Relaxed structures: CaZrIr2

One point defect at a time was put into CaZrIr2: Ca vacancy; Ca-on-Zr antisite; Zr-on-Ir antisite. The perfect cell has 32 atoms. Its lattice was held, and the atoms relaxed.

A neutral Ca vacancy in CaZrIr2 (P4/mmm), 32-atom cell, relaxed in r2SCAN:
{"group": "I4/mmm", "cell": {"a": 9.16, "c": 14.351}, "sites": [["Ca", "2b", 0, 0, 0.5], ["Ca", "4c", 0, 0.5, 0], ["Ca", "8h", 0.2311, 0.2311, 0], ["Ir", "16n", 0, 0.2492, 0.3616], ["Ir", "16n", 0, 0.2511, 0.1446], ["Zr", "4d", 0, 0.5, 0.25], ["Zr", "4e", 0, 0, 0.2519], ["Zr", "8f", 0.25, 0.25, 0.25]]}

A neutral Ca vacancy in CaZrIr2 (P4/mmm), 32-atom cell, relaxed in PBEsol:
{"group": "I4/mmm", "cell": {"a": 9.083, "c": 14.26}, "sites": [["Ca", "2b", 0, 0, 0.5], ["Ca", "4c", 0, 0.5, 0], ["Ca", "8h", 0.2314, 0.2314, 0], ["Ir", "16n", 0, 0.2495, 0.3621], ["Ir", "16n", 0, 0.2505, 0.1442], ["Zr", "4d", 0, 0.5, 0.25], ["Zr", "4e", 0, 0, 0.2524], ["Zr", "8f", 0.25, 0.25, 0.25]]}

A neutral Ca vacancy in CaZrIr2 (P4/mmm), 32-atom cell, relaxed in r2SCAN+SOC:
{"group": "I4/mmm", "cell": {"a": 9.158, "c": 14.367}, "sites": [["Ca", "2b", 0, 0, 0.5], ["Ca", "4c", 0, 0.5, 0], ["Ca", "8h", 0.2313, 0.2313, 0], ["Ir", "16n", 0, 0.2493, 0.3616], ["Ir", "16n", 0, 0.2509, 0.1445], ["Zr", "4d", 0, 0.5, 0.25], ["Zr", "4e", 0, 0, 0.2519], ["Zr", "8f", 0.25, 0.25, 0.25]]}

A neutral Ca-on-Zr antisite in CaZrIr2 (P4/mmm), 32-atom cell, relaxed in r2SCAN:
{"group": "I4/mmm", "cell": {"a": 9.16, "c": 14.351}, "sites": [["Ca", "2a", 0, 0, 0], ["Ca", "4d", 0, 0.5, 0.25], ["Ca", "4e", 0, 0, 0.248], ["Ca", "8f", 0.25, 0.25, 0.25], ["Ir", "16n", 0, 0.2489, 0.3913], ["Ir", "16n", 0, 0.2589, 0.1116], ["Zr", "2b", 0, 0, 0.5], ["Zr", "4c", 0, 0.5, 0], ["Zr", "8h", 0.2476, 0.2476, 0]]}

A neutral Ca-on-Zr antisite in CaZrIr2 (P4/mmm), 32-atom cell, relaxed in PBEsol:
{"group": "I4/mmm", "cell": {"a": 9.083, "c": 14.26}, "sites": [["Ca", "2a", 0, 0, 0], ["Ca", "4d", 0, 0.5, 0.25], ["Ca", "4e", 0, 0, 0.248], ["Ca", "8f", 0.25, 0.25, 0.25], ["Ir", "16n", 0, 0.2488, 0.3909], ["Ir", "16n", 0, 0.2586, 0.1119], ["Zr", "2b", 0, 0, 0.5], ["Zr", "4c", 0, 0.5, 0], ["Zr", "8h", 0.2476, 0.2476, 0]]}

A neutral Ca-on-Zr antisite in CaZrIr2 (P4/mmm), 32-atom cell, relaxed in r2SCAN+SOC:
{"group": "I4/mmm", "cell": {"a": 9.158, "c": 14.367}, "sites": [["Ca", "2a", 0, 0, 0], ["Ca", "4d", 0, 0.5, 0.25], ["Ca", "4e", 0, 0, 0.2481], ["Ca", "8f", 0.25, 0.25, 0.25], ["Ir", "16n", 0, 0.249, 0.3913], ["Ir", "16n", 0, 0.2587, 0.1117], ["Zr", "2b", 0, 0, 0.5], ["Zr", "4c", 0, 0.5, 0], ["Zr", "8h", 0.2477, 0.2477, 0]]}

A neutral Zr-on-Ir antisite in CaZrIr2 (P4/mmm), 32-atom cell, relaxed in r2SCAN:
{"group": "I4mm", "cell": {"a": 9.16, "c": 14.351}, "sites": [["Ca", "8d", 0, 0.2486, 0.504], ["Ca", "8d", 0, 0.2665, 0.9914], ["Ir", "2a", 0, 0, 0.3575], ["Ir", "2a", 0, 0, 0.6436], ["Ir", "2a", 0, 0, 0.8641], ["Ir", "4b", 0, 0.5, 0.1429], ["Ir", "4b", 0, 0.5, 0.3587], ["Ir", "8c", 0.2356, 0.2356, 0.1429], ["Ir", "8c", 0.2466, 0.2466, 0.8593], ["Zr", "2a", 0, 0, 0.1178], ["Zr", "8d", 0, 0.2487, 0.7481], ["Zr", "8d", 0, 0.2539, 0.2577]]}

A neutral Zr-on-Ir antisite in CaZrIr2 (P4/mmm), 32-atom cell, relaxed in PBEsol:
{"group": "I4mm", "cell": {"a": 9.083, "c": 14.26}, "sites": [["Ca", "8d", 0, 0.2488, 0.5036], ["Ca", "8d", 0, 0.2649, 0.9921], ["Ir", "2a", 0, 0, 0.3579], ["Ir", "2a", 0, 0, 0.6426], ["Ir", "2a", 0, 0, 0.8635], ["Ir", "4b", 0, 0.5, 0.1423], ["Ir", "4b", 0, 0.5, 0.3591], ["Ir", "8c", 0.2377, 0.2377, 0.1424], ["Ir", "8c", 0.2468, 0.2468, 0.8597], ["Zr", "2a", 0, 0, 0.1204], ["Zr", "8d", 0, 0.2485, 0.7481], ["Zr", "8d", 0, 0.2538, 0.2572]]}

A neutral Zr-on-Ir antisite in CaZrIr2 (P4/mmm), 32-atom cell, relaxed in r2SCAN+SOC:
{"group": "I4mm", "cell": {"a": 9.158, "c": 14.367}, "sites": [["Ca", "8d", 0, 0.2485, 0.5039], ["Ca", "8d", 0, 0.2662, 0.9916], ["Ir", "2a", 0, 0, 0.3576], ["Ir", "2a", 0, 0, 0.6433], ["Ir", "2a", 0, 0, 0.8641], ["Ir", "4b", 0, 0.5, 0.1428], ["Ir", "4b", 0, 0.5, 0.3587], ["Ir", "8c", 0.2365, 0.2365, 0.1428], ["Ir", "8c", 0.247, 0.247, 0.8594], ["Zr", "2a", 0, 0, 0.1187], ["Zr", "8d", 0, 0.2486, 0.7481], ["Zr", "8d", 0, 0.2539, 0.2574]]}
